Relaxed structures: HfSn2S3Se3

In HfSn2S3Se3, every Sn atom was replaced by Ti, V or Zr. Each began in the structure of HfSn2S3Se3, and the atoms and the lattice relaxed within its symmetry.

HfTi2S3Se3 (P3m1), relaxed in rVV10:
{"group": "P3m1", "cell": {"a": 3.593, "c": 17.85}, "sites": [["Hf", "1a", 0, 0, 0.3267], ["S", "1b", "1/3", "2/3", 0.0814], ["S", "1c", "2/3", "1/3", 0.2448], ["S", "1c", "2/3", "1/3", 0.5874], ["Se", "1b", "1/3", "2/3", 0.4217], ["Se", "1b", "1/3", "2/3", 0.7501], ["Se", "1c", "2/3", "1/3", 0.9189], ["Ti", "1a", 0, 0, 0.0086], ["Ti", "1a", 0, 0, 0.6604]]}

HfV2S3Se3 (P3m1), spin-polarized, relaxed in rVV10:
{"group": "P3m1", "cell": {"a": 3.519, "c": 17.752}, "sites": [["Hf", "1a", 0, 0, 0.3266], ["S", "1b", "1/3", "2/3", 0.0803], ["S", "1c", "2/3", "1/3", 0.2424], ["S", "1c", "2/3", "1/3", 0.5886], ["Se", "1b", "1/3", "2/3", 0.4241], ["Se", "1b", "1/3", "2/3", 0.7499], ["Se", "1c", "2/3", "1/3", 0.919], ["V", "1a", 0, 0, 0.0084], ["V", "1a", 0, 0, 0.6607]]}

HfZr2S3Se3 (P3m1), relaxed in rVV10:
{"group": "P3m1", "cell": {"a": 3.751, "c": 18.043}, "sites": [["Hf", "1a", 0, 0, 0.3266], ["S", "1b", "1/3", "2/3", 0.087], ["S", "1c", "2/3", "1/3", 0.2497], ["S", "1c", "2/3", "1/3", 0.5818], ["Se", "1b", "1/3", "2/3", 0.417], ["Se", "1b", "1/3", "2/3", 0.7516], ["Se", "1c", "2/3", "1/3", 0.9173], ["Zr", "1a", 0, 0, 0.0092], ["Zr", "1a", 0, 0, 0.6597]]}

HfV2S3Se3 (P3m1), held on the lattice of HfSn2S3Se3, spin-polarized, relaxed in r2SCAN+D3(BJ):
{"group": "P3m1", "cell": {"a": 3.724, "c": 18.24}, "sites": [["Hf", "1a", 0, 0, 0.3303], ["S", "1b", "1/3", "2/3", 0.0525], ["S", "1c", "2/3", "1/3", 0.2549], ["S", "1c", "2/3", "1/3", 0.6131], ["Se", "1b", "1/3", "2/3", 0.4181], ["Se", "1b", "1/3", "2/3", 0.7552], ["Se", "1c", "2/3", "1/3", 0.9103], ["V", "1a", 0, 0, 0.6726], ["V", "1a", 0, 0, 0.993]]}

HfV2S3Se3 (P3m1), held on the lattice of HfSn2S3Se3, spin-polarized, relaxed in rVV10:
{"group": "P3m1", "cell": {"a": 3.797, "c": 18.017}, "sites": [["Hf", "1a", 0, 0, 0.3287], ["S", "1b", "1/3", "2/3", 0.0555], ["S", "1c", "2/3", "1/3", 0.2524], ["S", "1c", "2/3", "1/3", 0.6111], ["Se", "1b", "1/3", "2/3", 0.4189], ["Se", "1b", "1/3", "2/3", 0.7547], ["Se", "1c", "2/3", "1/3", 0.9119], ["V", "1a", 0, 0, 0.6701], ["V", "1a", 0, 0, 0.9966]]}
